Computed properties of Y2Mn2Ga2B (C2/m)

Y2Mn2Ga2B was built from Y2Mn2Ga2C (C2/m) by replacing C by B.

The geometry is from r2SCAN (our DFT code, 500 eV cutoff) under symmetry constraints. Single-point runs followed with the hybrid HSE06 (our DFT code). Values from PBEsol (our DFT code) and the machine-learned potential PET-OMat-S follow a separate relaxation.

Computing times, on virtual CPUs of a shared AMD EPYC server
Method | k-points | One run
r2SCAN (our DFT code) | 11×11×6 | 2.2 min on 1 CPU
r2SCAN (GPAW) | 11×11×6 | not given
PBEsol (our DFT code) | 11×11×6 | 69 s on 1 CPU
HSE06 (our DFT code) | 9×9×5 | 2.7 min on 6 CPUs
PET-OMat-S | n/a | under 1 s on 1 CPU
One run is the wall time to compute the 7-atom cell from scratch, at fixed geometry with those k-points, plus any analysis of its bands, orbitals and charges, which differs between methods.

The properties listed below are for a state with no moment on Mn. The formation energy's elemental references include antiferromagnetic fcc Mn. HSE06 tends to make a metal's bands too wide and its moments too large, so a GGA is often nearer to measurement. The density of states is a broadened average over interpolated bands, and can be 20% or more from the value at the Fermi level itself.

Formation energy (eV/atom): r2SCAN gives −0.285, PBEsol gives −0.387, PET-OMat-S gives −0.379
Volume per atom (Å³): r2SCAN gives 16.65, PBEsol gives 16.24, PET-OMat-S gives 17.36
Bulk modulus (GPa): PET-OMat-S gives 85
Density of states at E_F (states/eV per atom): r2SCAN gives 0.58, HSE06 gives 0.37, PBEsol gives 0.60
Highest phonon at Γ (cm⁻¹): PBEsol gives 581, PET-OMat-S gives 553

It has no band gap in r2SCAN, and the states at the Fermi level are mainly Mn d. It has none in HSE06 either.

At 0 K, PBEsol finds no imaginary vibration at the zone centre.

Monoclinic, C2/m (No. 12), with a = 10.430 Å, b = 3.752 Å, c = 7.099 Å, β = 123.0°
B 2a (0, 0, 0)
Mn 4i (0.2092, 0, 0.061)
Ga 4i (0.1399, 0, 0.671)
Y 4i (0.5702, 0, 0.292)